Relaxed structures: Mg2ScZrAu2Ag2

In Mg2ScZrAu2Ag2, every Ag atom was replaced by Cu or In. Each began in the structure of Mg2ScZrAu2Ag2, and the atoms and the lattice relaxed within its symmetry.

Mg2ScZrAu2Ag2 (P-4m2), relaxed in vdW-DF3-opt2 (Quantum ESPRESSO):
{"group": "P-4m2", "cell": {"a": 4.743, "c": 6.601}, "sites": [["Ag", "2g", 0, 0.5, 0.2482], ["Au", "2g", 0, 0.5, 0.7462], ["Mg", "1b", 0.5, 0.5, 0], ["Mg", "1d", 0, 0, 0.5], ["Sc", "1a", 0, 0, 0], ["Zr", "1c", 0.5, 0.5, 0.5]]}

Mg2ScZrAu2Cu2 (P-4m2), relaxed in PBEsol (our DFT code):
{"group": "P-4m2", "cell": {"a": 4.605, "c": 6.424}, "sites": [["Au", "2g", 0, 0.5, 0.7486], ["Cu", "2g", 0, 0.5, 0.255], ["Mg", "1b", 0.5, 0.5, 0], ["Mg", "1d", 0, 0, 0.5], ["Sc", "1a", 0, 0, 0], ["Zr", "1c", 0.5, 0.5, 0.5]]}

Mg2ScZrAu2Cu2 (P-4m2), relaxed in vdW-DF3-opt2 (Quantum ESPRESSO):
{"group": "P-4m2", "cell": {"a": 4.622, "c": 6.451}, "sites": [["Au", "2g", 0, 0.5, 0.7498], ["Cu", "2g", 0, 0.5, 0.2547], ["Mg", "1b", 0.5, 0.5, 0], ["Mg", "1d", 0, 0, 0.5], ["Sc", "1a", 0, 0, 0], ["Zr", "1c", 0.5, 0.5, 0.5]]}

Mg2ScZrAu2In2 (P-4m2), relaxed in PBEsol (our DFT code):
{"group": "P-4m2", "cell": {"a": 4.782, "c": 6.858}, "sites": [["Au", "2g", 0, 0.5, 0.7544], ["In", "2g", 0, 0.5, 0.2461], ["Mg", "1b", 0.5, 0.5, 0], ["Mg", "1d", 0, 0, 0.5], ["Sc", "1a", 0, 0, 0], ["Zr", "1c", 0.5, 0.5, 0.5]]}

Mg2ScZrAu2In2 (P-4m2), relaxed in vdW-DF3-opt2 (Quantum ESPRESSO):
{"group": "P-4m2", "cell": {"a": 4.809, "c": 6.891}, "sites": [["Au", "2g", 0, 0.5, 0.7553], ["In", "2g", 0, 0.5, 0.2463], ["Mg", "1b", 0.5, 0.5, 0], ["Mg", "1d", 0, 0, 0.5], ["Sc", "1a", 0, 0, 0], ["Zr", "1c", 0.5, 0.5, 0.5]]}

Mg2ScZrAu2Cu2 (P-4m2), held on the lattice of Mg2ScZrAu2Ag2, relaxed in r2SCAN (our DFT code):
{"group": "P-4m2", "cell": {"a": 4.754, "c": 6.608}, "sites": [["Au", "2g", 0, 0.5, 0.7448], ["Cu", "2g", 0, 0.5, 0.2609], ["Mg", "1b", 0.5, 0.5, 0], ["Mg", "1d", 0, 0, 0.5], ["Sc", "1a", 0, 0, 0], ["Zr", "1c", 0.5, 0.5, 0.5]]}

Mg2ScZrAu2Cu2 (P-4m2), held on the lattice of Mg2ScZrAu2Ag2, relaxed in PBEsol (our DFT code):
{"group": "P-4m2", "cell": {"a": 4.719, "c": 6.562}, "sites": [["Au", "2g", 0, 0.5, 0.7449], ["Cu", "2g", 0, 0.5, 0.2602], ["Mg", "1b", 0.5, 0.5, 0], ["Mg", "1d", 0, 0, 0.5], ["Sc", "1a", 0, 0, 0], ["Zr", "1c", 0.5, 0.5, 0.5]]}

Mg2ScZrAu2Cu2 (P-4m2), held on the lattice of Mg2ScZrAu2Ag2, relaxed in vdW-DF3-opt2 (Quantum ESPRESSO):
{"group": "P-4m2", "cell": {"a": 4.743, "c": 6.601}, "sites": [["Au", "2g", 0, 0.5, 0.7465], ["Cu", "2g", 0, 0.5, 0.2594], ["Mg", "1b", 0.5, 0.5, 0], ["Mg", "1d", 0, 0, 0.5], ["Sc", "1a", 0, 0, 0], ["Zr", "1c", 0.5, 0.5, 0.5]]}
